Tetragonal SrCaCr2O4 from first principles

This crystal was derived from SrCaFe2O4 (I4/mmm; itself made from SrFeO2 by substitution) by replacing Fe by Cr.

PBE: plane-wave DFT (Quantum ESPRESSO), gave the structure
PBE+U: plane-wave DFT (VASP; U = 3 eV on Cr d, U = 5.3 eV on Fe d, U = 5 eV on Co d), at the PBE geometry
SevenNet-0: machine-learned potential, relaxed for itself

Computing times, on virtual CPUs of a shared server
Method | k-points | One run
PBE (Quantum ESPRESSO) | 9×9×9 | 91 s on 8 CPUs
PBE+U (VASP) | 9×9×9 | not given
SevenNet-0 | n/a | under 1 s on 1 CPU
One run is the wall time to compute the 8-atom cell from scratch, at fixed geometry with those k-points, plus any analysis of its bands, orbitals and charges, which differs between methods.

A machine-learned potential finds that this structure, once disturbed, distorts and gains at least 12 meV per atom. PBE often misses the gap of magnetic compounds like this one. Bulk SrCaCr2O4 was computed with parallel spins. At its relaxed geometry under PBE, one antiparallel start ends about 305 meV per magnetic atom lower, so the moment, gap and stability given are not the ground state's.

data_SrCaCr2O4
_symmetry_space_group_name_H-M 'I4/mmm'
_symmetry_Int_Tables_number 139
_cell_length_a 5.532
_cell_length_b 5.532
_cell_length_c 6.862
_cell_angle_alpha 90
_cell_angle_beta 90
_cell_angle_gamma 90
loop_
_atom_site_label
_atom_site_fract_x
_atom_site_fract_y
_atom_site_fract_z
O1 0.25 0.25 0.25
Ca1 0 0 0.5
Cr1 0 0.5 0.25
Sr1 0 0 0

Property | Method and value
Formation energy (eV/atom) | PBE gives −2.109
Spin moment per atom (μB) | PBE gives 0.75, PBE+U gives 1.00
Volume per atom (Å³) | PBE gives 13.13, SevenNet-0 gives 13.71
Bulk modulus (GPa) | SevenNet-0 gives 92

It has no band gap in PBE, and the states at the Fermi level are mainly Cr d.

At 0 K, SevenNet-0 finds it unstable, with imaginary vibration at the zone centre (down to 150i cm⁻¹).